Crystal record: SnTaGe2 (Pmc21)

This crystal was built from SnSiGe2 (Pmc21; itself made from SiGe by substitution) by replacing Si by Pb, then replacing Pb by Ta.

r2SCAN: meta-GGA DFT (our DFT code), gave the structure
HSE06: hybrid DFT (our DFT code), relaxed for itself
PBEsol: plane-wave DFT (our DFT code), relaxed for itself
PET-OMat-S: machine-learned potential, relaxed for itself

Computing times, on virtual CPUs of a shared AMD EPYC server
Method | k-points | One run
r2SCAN (our DFT code) | 8×5×5 | 81 s on 1 CPU
PBEsol (our DFT code) | 8×5×5 | 50 s on 1 CPU
r2SCAN (our DFT code, second run) | 8×5×5 | 47 s on 1 CPU
OFR2 (VASP) | 8×5×5 | not given
HSE12 (our DFT code) | 7×4×4 | 82 s on 4 CPUs
HSE06 (our DFT code) | 7×4×4 | 81 s on 4 CPUs
PET-OMat-S | n/a | under 1 s on 1 CPU
One run is the wall time to compute the 8-atom cell from scratch, at fixed geometry with those k-points, plus any analysis of its bands, orbitals and charges, which differs between methods.

An atom moved by 1.0 Å as the cell relaxed, so its bonds may not be those that it was built with. The cell's proportions changed by 48% as it relaxed. A machine-learned potential finds that this structure, once disturbed, distorts and gains at least 224 meV per atom. HSE06 tends to make a metal's bands too wide and its moments too large, so a GGA is often nearer to measurement. The density of states is a broadened average over interpolated bands, and can be 20% or more from the value at the Fermi level itself.

data_SnTaGe2
_symmetry_space_group_name_H-M 'Pmc21'
_symmetry_Int_Tables_number 26
_cell_length_a 3.941
_cell_length_b 8.397
_cell_length_c 5.372
_cell_angle_alpha 90
_cell_angle_beta 90
_cell_angle_gamma 90
loop_
_atom_site_label
_atom_site_fract_x
_atom_site_fract_y
_atom_site_fract_z
Ta1 0.5 0.157 0.442
Ge1 0.5 0.1495 0.9451
Ge2 0 0.694 0.1787
Sn1 0 0.3585 0.1842

Property | r2SCAN | HSE06 | PBEsol | PET-OMat-S
Formation energy (eV/atom) | 0.328 | 0.303 | 0.253 | 0.297
Volume per atom (Å³) | 22.22 | 22.00 | 21.61 | 22.00
Density of states at E_F (states/eV per atom) | 0.43 | 0.30 | 0.53 | n/a
Highest phonon at Γ (cm⁻¹) | 237 | 253 | 235 | 223

It has no band gap in r2SCAN. It has none in HSE12 or HSE06 either.

At 0 K, r2SCAN finds no imaginary vibration at the zone centre, though PBEsol finds a vibration that is very soft or unstable. In r2SCAN it is unstable against its elements.